Crystal record: Pb2CoZnS4 (P4/mmm)

Pb2CoZnS4 was built from Pb2CuHgO4 (P4/mmm; itself made from HgBa2CuO4 by substitution) by replacing Cu by Co, then replacing Hg by Zn, then replacing O by S.

We optimised the atoms and lattice with plane-wave PBEsol in our DFT code, keeping the symmetry. We then ran PBE+U (VASP; U = 4 eV on Co d, U = 7.5 eV on Zn d) on the result.

Computing times, on virtual CPUs of a shared Intel Xeon (Granite Rapids) server
Method | k-points | One run
PBEsol (our DFT code) | 8×8×4 | 2.4 min on 2 CPUs
PBE+U (VASP) | 8×8×4 | not given
One run is the wall time to compute the 8-atom cell from scratch, at fixed geometry with those k-points, plus any analysis of its bands, orbitals and charges, which differs between methods.

A machine-learned potential finds that this structure, once disturbed, distorts and gains at least 78 meV per atom. The density of states is a broadened average over interpolated bands, and can be 20% or more from the value at the Fermi level itself. In a related crystal, the spin moment per atom still moved on a denser k-mesh. The formation energy's elemental references include the S8 molecule. The spins were started parallel, and another order may lie lower.

The crystal is tetragonal (P4/mmm). Its primitive cell in extended XYZ format, in Å:
8
Lattice="4.4204 0 0 0 4.4204 0 0 0 9.8413" pbc="T T T"
S 0 0 7.712
S 0 0 2.129
S 0 2.21 4.921
S 2.21 0 4.921
Co 0 0 4.921
Zn 0 0 0
Pb 2.21 2.21 6.858
Pb 2.21 2.21 2.984

Formation energy (eV/atom): PBEsol gives −0.232
Spin moment per atom (μB): PBEsol gives 0.20, PBE+U gives 0.14
Volume per atom (Å³): PBEsol gives 24.04
Density of states at E_F (states/eV per atom): PBEsol gives 0.56, PBE+U gives 0.15

It has no band gap in PBEsol, and the states at the Fermi level are mainly Co d.